Relaxed structures: BaSrTi2O6

In BaSrTi2O6, every Ba atom was replaced by Ca, Sn or Pb. Each began in the structure of BaSrTi2O6, and the atoms and the lattice relaxed within its symmetry.

PbSrTi2O6 (Amm2), held on the lattice of BaSrTi2O6, relaxed in PBEsol (VASP):
{"group": "Amm2", "cell": {"a": 7.856, "b": 5.594, "c": 5.606}, "sites": [["O", "2a", 0, 0, 0.5278], ["O", "2b", 0.5, 0, 0.5183], ["O", "8f", 0.256, 0.2482, 0.7709], ["Pb", "2a", 0, 0, 0.9615], ["Sr", "2b", 0.5, 0, 0.9922], ["Ti", "4c", 0.2526, 0, 0.4873]]}
